Crystal record: ReSbBr (P-6m2)

This crystal was modelled from RePBr (P-6m2; itself made from MoS2 by substitution) by replacing P by Sb.

We optimised the atoms and lattice with plane-wave rVV10 in our DFT code, keeping the symmetry. We then ran the hybrid HSEsol (our DFT code), r2SCAN (VASP) and all-electron LDA (FLEUR) on the result.

Computing times, on virtual CPUs of a shared Intel Xeon (Granite Rapids) server
Method | k-points | One run
rVV10 (our DFT code) | 13×13×3 | 3.6 min on 1 CPU
LDA (FLEUR) | 13×13×3 | not given
r2SCAN (VASP) | 13×13×3 | not given
HSEsol (our DFT code) | 7×7×2 | 3.6 min on 4 CPUs
One run is the wall time to compute the 6-atom cell from scratch, at fixed geometry with those k-points, plus any analysis of its bands, orbitals and charges, which differs between methods.

A machine-learned potential finds that this structure, once disturbed, distorts and gains at least 395 meV per atom. The density of states is a broadened average over interpolated bands, and can be 20% or more from the value at the Fermi level itself. The formation energy's elemental references include the Br2 molecule. Bulk ReSbBr was computed with parallel spins. At its relaxed geometry under rVV10, the lower of two antiparallel starts ends within 15 meV per magnetic atom, so the true order is left open. The geometry comes from the rVV10 functional, which tends to make lattice constants too large, by up to about 3%.

The crystal is hexagonal (P-6m2). Its primitive cell in fractional coordinates:
a, b, c = 3.294, 3.294, 14.862 Å; α, β, γ = 90°, 90°, 120°
Sb 0.3333 0.6667 0.1366
Sb 0.3333 0.6667 0.8634
Br 0.6667 0.3333 0.369
Br 0.6667 0.3333 0.631
Re 0.6667 0.3333 0
Re 0.3333 0.6667 0.5

Property | Method and value
Formation energy (eV/atom) | rVV10 gives 0.483
Spin moment per atom (μB) | rVV10 gives 0.18, HSEsol gives 0.49, r2SCAN gives 0.48, LDA gives 0.13
Volume per atom (Å³) | rVV10 gives 23.27
Density of states at E_F (states/eV per atom) | rVV10 gives 0.98, r2SCAN gives 0.72, LDA gives 1.10

It has no band gap in rVV10, and the states at the Fermi level are mainly Re d.

In rVV10 it is unstable against its elements.